Ta6PdSb (Pm-3)

Ta6PdSb was built from Ti6PdSb (Pm-3) by replacing Ti by Ta.

We optimised the atoms and lattice with plane-wave r2SCAN in our DFT code, keeping the symmetry. We then ran the hybrid HSE06 (our DFT code) on the result. For comparison we relaxed it with PBEsol (our DFT code) and the machine-learned potential MACE-MPA-0.

Computing times, on virtual CPUs of a shared AMD EPYC server
Method | k-points | One run
r2SCAN (our DFT code) | 7×7×7 | 23 s on 1 CPU
PBEsol (our DFT code) | 7×7×7 | 16 s on 1 CPU
r2SCAN-L (VASP) | 7×7×7 | not given
rSCAN (GPAW) | 7×7×7 | not given
HSE06 (our DFT code) | 6×6×6 | 52 s on 4 CPUs
MACE-MPA-0 | n/a | under 1 s on 1 CPU
One run is the wall time to compute the 8-atom cell from scratch, at fixed geometry with those k-points, plus any analysis of its bands, orbitals and charges, which differs between methods.

HSE06 tends to make a metal's bands too wide and its moments too large, so a GGA is often nearer to measurement. The density of states is a broadened average over interpolated bands, and can be 20% or more from the value at the Fermi level itself.

The crystal is cubic (Pm-3). Its primitive cell in POSCAR format:
Ta6PdSb
1.0
5.2267 0 0
0 5.2267 0
0 0 5.2267
Ta Pd Sb
6 1 1
Direct
0.248 0 0.5
0.752 0 0.5
0.5 0.248 0
0.5 0.752 0
0 0.5 0.248
0 0.5 0.752
0 0 0
0.5 0.5 0.5

At 0 K, PBEsol finds an imaginary vibration in a supercell of 64 atoms, which may only come from too few k-points.

Property | r2SCAN | HSE06 | PBEsol | MACE-MPA-0
Formation energy (eV/atom) | −0.083 | n/a | −0.089 | −0.115
Volume per atom (Å³) | 17.85 | n/a | 17.53 | 17.70
Bulk modulus (GPa) | n/a | n/a | n/a | 231
Density of states at E_F (states/eV per atom) | 1.36 | 1.11 | 1.43 | n/a
Highest phonon at Γ (cm⁻¹) | n/a | n/a | 209 | 131

It has no band gap in r2SCAN, and the states at the Fermi level are mainly Ta d. It has none in HSE06 either.